MgZn5STe3Se2 (Pm)

MgZn5STe3Se2 was modelled from MgZn5SSe5 (Pm; itself made from ZnSe by substitution) by replacing 60% of the Se by Te in an ordered pattern.

We optimised the atoms and lattice with plane-wave HSE06 in VASP, keeping the symmetry. For comparison we relaxed it with r2SCAN (VASP) and the machine-learned potential SevenNet-l3i5+D3(BJ).

Computing times, on virtual CPUs of a shared Intel Xeon server
Method | k-points | One run
HSE06 (VASP) | 3×4×2 | not given
r2SCAN (VASP) | 4×6×3 | not given
GLLB-SC (GPAW) | 4×6×3 | 2.9 min on 2 CPUs
TASK (GPAW) | 4×6×3 | 5.4 min on 6 CPUs
B1WC (VASP) | 2×3×2 | not given
SevenNet-l3i5+D3(BJ) | n/a | 1 s on 1 CPU
One run is the wall time to compute the 12-atom cell from scratch, at fixed geometry with those k-points, plus any analysis of its bands, orbitals and charges, which differs between methods. Semilocal runs correct the energies, forces and stresses of HSE06 (VASP) for a coarse k-mesh, and a single run's time leaves them out.

Spin-orbit coupling is left out of the properties listed below, though the crystal holds Te. The formation energy's elemental references include the S8 molecule. The HSE06 k-mesh is coarse, which can put its gap about 0.05 eV off.

The crystal is monoclinic (Pm). Its primitive cell in extended XYZ format, in Å:
12
Lattice="7.2552 0 -0.0269 0 4.1801 0 -0.038 0 10.2716" pbc="T T T"
Mg 6.24 2.09 6.886
S 1.268 2.09 5.958
Zn 7.163 0 -0.013
Zn 3.664 2.09 0.026
Zn 2.275 0 6.706
Zn 1.302 2.09 3.568
Zn 4.724 0 3.3
Se 5.989 2.09 9.478
Se 3.591 2.09 2.523
Te 2.332 0 9.35
Te 0.01 0 2.634
Te 4.765 0 5.916

Band gap (eV): HSE06 gives 1.97, r2SCAN gives 1.56
Formation energy (eV/atom): HSE06 gives −0.794, r2SCAN gives −0.780, SevenNet-l3i5+D3(BJ) gives −0.618
Volume per atom (Å³): HSE06 gives 25.96, r2SCAN gives 25.60, SevenNet-l3i5+D3(BJ) gives 25.45
Bulk modulus (GPa): SevenNet-l3i5+D3(BJ) gives 56

In HSE06 the gap is direct. WC in the program GPAW disagrees on the band gap, giving 0.90 eV. PBEsol in the program VASP disagrees on the band gap, giving 0.98 eV.

At 0 K, SevenNet-l3i5+D3(BJ) finds no imaginary vibration in a supercell of 24 atoms. Its HSE06 energy of mixing from MgZn5SSe5 and MgZn5STe5 in the Pm structure is +20 meV/atom.